Trigonal Na4CrPtF12 from first principles

Na4CrPtF12 was built from K4MnPtF12 (R-3m; itself made from Cs2MnF6 by substitution) by replacing Mn by Cr, then replacing K by Na.

Our DFT code relaxed the cell in PBE, with our DFT code's soft PAW datasets, plane waves to 420 eV, Gaussian smearing of 0.1 eV. A copy was also relaxed with the machine-learned potential PET-OMat-S.

Computing times, on virtual CPUs of a shared Intel Xeon (Granite Rapids) server
Method | k-points | One run
PBE (our DFT code) | 6×6×6 | 2.3 min on 2 CPUs
r2SCAN (our DFT code) | 6×6×6 | 4.2 min on 2 CPUs
HSE06 (our DFT code) | 3×3×3 | 3.6 min on 4 CPUs
PET-OMat-S | n/a | under 1 s on 1 CPU
One run is the wall time to compute the 18-atom cell from scratch, at fixed geometry with those k-points, plus any analysis of its bands, orbitals and charges, which differs between methods.

A machine-learned potential finds that this structure, once disturbed, distorts and gains at least 70 meV per atom. The density of states is a broadened average over interpolated bands, and can be 20% or more from the value at the Fermi level itself. The orbitals' densities at the program's own Fermi level add up to more than the PBE density of states. Two such values in three are over 10% too low, and some by half. PBE often misses the gap of magnetic compounds like this one. The spins were started parallel, and another order may lie lower.

The crystal is trigonal (R-3m). Its primitive cell in extended XYZ format, in Å:
18
Lattice="-2.7837 -4.8215 0 2.7837 -4.8215 0 0 3.2143 9.4278" pbc="T T T"
F 1.334 -2.444 3.508
F 0 -8.154 1.073
F 0 -4.755 3.508
F 1.494 -5.566 1.073
F -1.494 -5.566 1.073
F -1.334 -2.444 3.508
F -1.494 -0.863 8.355
F 0 -1.674 5.919
F 0 1.725 8.355
F -1.334 -3.985 5.919
F 1.334 -3.985 5.919
F 1.494 -0.863 8.355
Na 0 -3.214 1.301
Na 0 0 3.242
Na 0 -6.429 6.186
Na 0 -3.214 8.126
Cr 0 0 0
Pt 0 -3.214 4.714

Method | Formation energy (eV/atom) | Spin moment per atom (μB) | Volume per atom (Å³) | Density of states within 0.4 eV of E_F (states/eV per atom)
PBE | −2.297 | 0.11 | 14.06 | 0.22
PET-OMat-S | n/a | n/a | 13.96 | n/a

It has no band gap in PBE, and the states at the Fermi level are mainly Cr d and F p. Local-orbital PBEsol in the program CP2K has no result, as it didn't converge within the allowed steps.

At 0 K, PET-OMat-S finds it unstable, with imaginary vibration at the zone centre (down to 129i cm⁻¹).